Relaxed structures: MgZnAl4O8

In MgZnAl4O8, a fraction x of the Al atoms was replaced by Sc. Every composition used one cell of 14 atoms with 4 of these sites, and the atoms and the lattice relaxed.

MgZnSc2Al2O8 (Imm2), relaxed in PBEsol (VASP):
{"group": "Imm2", "cell": {"a": 5.853, "b": 6.058, "c": 8.427}, "sites": [["Al", "4c", 0.2481, 0.5, 0.6257], ["Mg", "2a", 0, 0, 0.4975], ["O", "4c", 0.2381, 0.5, 0.853], ["O", "4c", 0.2386, 0, 0.8973], ["O", "4d", 0, 0.2161, 0.1231], ["O", "4d", 0, 0.2831, 0.627], ["Sc", "4d", 0, 0.2507, 0.8745], ["Zn", "2b", 0, 0.5, 0.2513]]}
